Relaxed structures: NbAgCu4

In NbAgCu4, every Cu atom was replaced by Co or Ni. Each began in the structure of NbAgCu4, and the atoms and the lattice relaxed within its symmetry.

NbAgCu4 (F-43m), relaxed in PBEsol (our DFT code):
{"group": "F-43m", "cell": {"a": 6.796}, "sites": [["Ag", "4c", 0.25, 0.25, 0.25], ["Cu", "16e", 0.125, 0.125, 0.625], ["Nb", "4a", 0, 0, 0]]}

NbAgCu4 (F-43m), relaxed in optPBE-vdW (VASP):
{"group": "F-43m", "cell": {"a": 6.937}, "sites": [["Ag", "4c", 0.25, 0.25, 0.25], ["Cu", "16e", 0.1251, 0.1251, 0.6251], ["Nb", "4a", 0, 0, 0]]}

NbAgCu4 (F-43m), relaxed in HSEsol (our DFT code):
{"group": "F-43m", "cell": {"a": 6.798}, "sites": [["Ag", "4c", 0.25, 0.25, 0.25], ["Cu", "16e", 0.125, 0.125, 0.625], ["Nb", "4a", 0, 0, 0]]}

NbAgCu4 (F-43m), relaxed in optB88-vdW (SIESTA):
{"group": "F-43m", "cell": {"a": 6.894}, "sites": [["Ag", "4c", 0.25, 0.25, 0.25], ["Cu", "16e", 0.125, 0.125, 0.625], ["Nb", "4a", 0, 0, 0]]}

NbAgCo4 (F-43m), spin-polarized, relaxed in optPBE-vdW (VASP):
{"group": "F-43m", "cell": {"a": 6.747}, "sites": [["Ag", "4c", 0.25, 0.25, 0.25], ["Co", "16e", 0.1252, 0.1252, 0.6252], ["Nb", "4a", 0, 0, 0]]}

NbAgCo4 (F-43m), spin-polarized, relaxed in HSEsol (our DFT code) (doubtful):
{"group": "F-43m", "cell": {"a": 6.764}, "sites": [["Ag", "4c", 0.25, 0.25, 0.25], ["Co", "16e", 0.127, 0.127, 0.627], ["Nb", "4a", 0, 0, 0]]}

NbAgNi4 (F-43m), relaxed in optPBE-vdW (VASP):
{"group": "F-43m", "cell": {"a": 6.768}, "sites": [["Ag", "4c", 0.25, 0.25, 0.25], ["Nb", "4a", 0, 0, 0], ["Ni", "16e", 0.125, 0.125, 0.625]]}

NbAgNi4 (F-43m), relaxed in HSEsol (our DFT code):
{"group": "F-43m", "cell": {"a": 6.608}, "sites": [["Ag", "4c", 0.25, 0.25, 0.25], ["Nb", "4a", 0, 0, 0], ["Ni", "16e", 0.1251, 0.1251, 0.6251]]}

NbAgNi4 (F-43m), relaxed in optB88-vdW (SIESTA):
{"group": "F-43m", "cell": {"a": 6.753}, "sites": [["Ag", "4c", 0.25, 0.25, 0.25], ["Nb", "4a", 0, 0, 0], ["Ni", "16e", 0.125, 0.125, 0.625]]}

NbAgCo4 (F-43m), held on the lattice of NbAgCu4, spin-polarized, relaxed in PBEsol (our DFT code):
{"group": "F-43m", "cell": {"a": 6.796}, "sites": [["Ag", "4c", 0.25, 0.25, 0.25], ["Co", "16e", 0.1251, 0.1251, 0.6251], ["Nb", "4a", 0, 0, 0]]}

NbAgCo4 (F-43m), held on the lattice of NbAgCu4, spin-polarized, relaxed in LDA (GPAW) (doubtful):
{"group": "F-43m", "cell": {"a": 6.725}, "sites": [["Ag", "4c", 0.25, 0.25, 0.25], ["Co", "16e", 0.1249, 0.1249, 0.6249], ["Nb", "4a", 0, 0, 0]]}

NbAgCo4 (F-43m), held on the lattice of NbAgCu4, spin-polarized, relaxed in optPBE-vdW (VASP):
{"group": "F-43m", "cell": {"a": 6.937}, "sites": [["Ag", "4c", 0.25, 0.25, 0.25], ["Co", "16e", 0.1253, 0.1253, 0.6253], ["Nb", "4a", 0, 0, 0]]}

NbAgCo4 (F-43m), held on the lattice of NbAgCu4, spin-polarized, relaxed in r2SCAN (our DFT code) (doubtful):
{"group": "F-43m", "cell": {"a": 6.833}, "sites": [["Ag", "4c", 0.25, 0.25, 0.25], ["Co", "16e", 0.1259, 0.1259, 0.6259], ["Nb", "4a", 0, 0, 0]]}

NbAgCo4 (F-43m), held on the lattice of NbAgCu4, spin-polarized, relaxed in HSEsol (our DFT code) (doubtful):
{"group": "F-43m", "cell": {"a": 6.798}, "sites": [["Ag", "4c", 0.25, 0.25, 0.25], ["Co", "16e", 0.1272, 0.1272, 0.6272], ["Nb", "4a", 0, 0, 0]]}

NbAgCo4 (F-43m), held on the lattice of NbAgCu4, spin-polarized, relaxed in HSE06 (our DFT code) (doubtful):
{"group": "F-43m", "cell": {"a": 6.878}, "sites": [["Ag", "4c", 0.25, 0.25, 0.25], ["Co", "16e", 0.1276, 0.1276, 0.6276], ["Nb", "4a", 0, 0, 0]]}
